Relaxed structures: BaRhTeO6

The outermost plane of O on both faces of a (11-20) film of BaRhTeO6 was replaced by S or Se. The film has 27 atoms in its cell. They relaxed, at the in-plane lattice that an earlier step gave it.

A (11-20) film of BaRhTeO6, about 8 Å thick (on the ordered crystal's own axes), spin-polarized, relaxed in PBEsol:
27
Lattice="5.7528 0 0 0 9.0617 0 0 0 20.2366" pbc="T T F"
O 4.121 6.312 6.499
O 3.796 2.8 6.66
O 4.195 0.015 6.949
Ba 5.664 4.477 7.521
Te 3.192 7.503 7.545
Rh 3.041 1.447 7.588
O 1.833 9.009 7.842
O 1.932 6.194 8.337
O 1.784 2.761 8.538
O 4.018 1.769 9.172
O 4.026 7.458 9.264
O 4.014 4.539 9.484
Ba 0 0.063 10.118
Te 2.876 3.111 10.118
Rh 2.876 6.062 10.118
O 1.739 4.539 10.752
O 1.727 7.458 10.973
O 1.735 1.769 11.064
O 3.969 2.761 11.699
O 3.821 6.194 11.899
O 3.92 9.009 12.394
Rh 2.712 1.447 12.648
Ba 0.089 4.477 12.716
Te 2.561 7.503 12.691
O 1.558 0.015 13.288
O 1.957 2.8 13.577
O 1.631 6.312 13.737

A (11-20) film of BaRhTeO6, about 8 Å thick (on the ordered crystal's own axes), spin-polarized, relaxed in r2SCAN:
27
Lattice="5.7528 0 0 0 9.0617 0 0 0 20.2366" pbc="T T F"
O 3.975 6.343 6.442
O 3.769 2.789 6.62
O 4.151 9.059 6.933
Ba 5.668 4.539 7.484
Rh 3.005 1.466 7.567
Te 3.149 7.523 7.56
O 1.814 8.95 7.857
O 1.9 6.231 8.313
O 1.762 2.777 8.564
O 3.97 1.746 9.169
O 4.038 7.436 9.222
O 4.003 4.497 9.458
Ba 0 0.065 10.118
Te 2.876 3.102 10.118
Rh 2.876 6.048 10.118
O 1.75 4.497 10.779
O 1.715 7.436 11.014
O 1.783 1.746 11.068
O 3.991 2.777 11.673
O 3.853 6.231 11.923
O 3.939 8.95 12.38
Rh 2.748 1.466 12.67
Te 2.604 7.523 12.677
Ba 0.084 4.539 12.753
O 1.602 9.059 13.304
O 1.984 2.789 13.616
O 1.777 6.343 13.794

A (11-20) film of BaRhTeO6, about 8 Å thick (on the ordered crystal's own axes), with S for the outermost O, spin-polarized, relaxed in PBEsol:
27
Lattice="5.7528 0 0 0 9.0617 0 0 0 20.2369" pbc="T T F"
S 3.441 5.873 5.853
S 2.74 3.103 6.232
O 3.695 0.038 6.703
Te 2.825 7.501 7.437
Rh 2.607 1.397 7.618
Ba 0.053 4.382 7.577
O 1.435 8.943 7.785
O 1.684 6.258 8.497
O 1.473 2.613 8.843
O 3.917 1.907 8.903
O 3.865 7.556 9.059
O 3.865 4.6 9.307
Ba 0 0.188 10.118
Te 2.876 3.129 10.118
Rh 2.876 6.142 10.118
O 1.888 4.6 10.93
O 1.887 7.556 11.178
O 1.836 1.907 11.334
O 4.28 2.613 11.394
O 4.068 6.258 11.74
O 4.318 8.943 12.452
Rh 3.146 1.397 12.619
Ba 5.7 4.382 12.66
Te 2.928 7.501 12.8
O 2.058 0.038 13.534
S 3.013 3.103 14.005
S 2.311 5.873 14.384

A (11-20) film of BaRhTeO6, about 8 Å thick (on the ordered crystal's own axes), with S for the outermost O, spin-polarized, relaxed in r2SCAN:
27
Lattice="5.7528 0 0 0 9.0617 0 0 0 20.2369" pbc="T T F"
S 3.422 6.093 5.743
S 2.666 2.888 6.099
O 3.749 0.031 6.784
Te 2.862 7.51 7.442
Ba 0.042 4.401 7.491
Rh 2.611 1.384 7.649
O 1.455 8.878 7.772
O 1.72 6.264 8.438
O 1.492 2.671 8.842
O 3.909 1.925 8.925
O 3.889 7.544 9.051
O 3.866 4.58 9.295
Ba 0 0.17 10.118
Te 2.876 3.154 10.118
Rh 2.876 6.139 10.118
O 1.887 4.58 10.942
O 1.864 7.544 11.186
O 1.844 1.925 11.312
O 4.26 2.671 11.395
O 4.033 6.264 11.799
O 4.297 8.878 12.465
Rh 3.142 1.384 12.588
Ba 5.711 4.401 12.745
Te 2.891 7.51 12.794
O 2.004 0.031 13.453
S 3.087 2.888 14.138
S 2.331 6.093 14.494

A (11-20) film of BaRhTeO6, about 8 Å thick (on the ordered crystal's own axes), with Se for the outermost O, spin-polarized, relaxed in PBEsol:
27
Lattice="5.7528 0 0 0 9.0617 0 0 0 20.2369" pbc="T T F"
Se 3.57 2.683 5.766
Se 2.979 4.893 5.792
O 3.905 0.054 6.791
Te 2.753 7.617 7.371
Rh 2.901 1.515 7.63
Ba 0.095 4.604 7.731
O 1.575 0.084 7.838
O 1.721 2.875 8.602
O 1.543 6.505 8.616
O 3.847 7.589 8.97
O 4.055 1.994 9.07
O 3.92 4.714 9.363
Te 2.876 3.257 10.118
Rh 2.876 6.264 10.118
Ba 0 8.966 10.118
O 1.833 4.714 10.874
O 1.698 1.994 11.167
O 1.906 7.589 11.267
O 4.032 2.875 11.635
O 4.209 6.505 11.621
O 4.178 0.084 12.399
Ba 5.658 4.604 12.506
Rh 2.852 1.515 12.607
Te 3 7.617 12.866
O 1.848 0.054 13.446
Se 2.774 4.893 14.445
Se 2.182 2.683 14.471
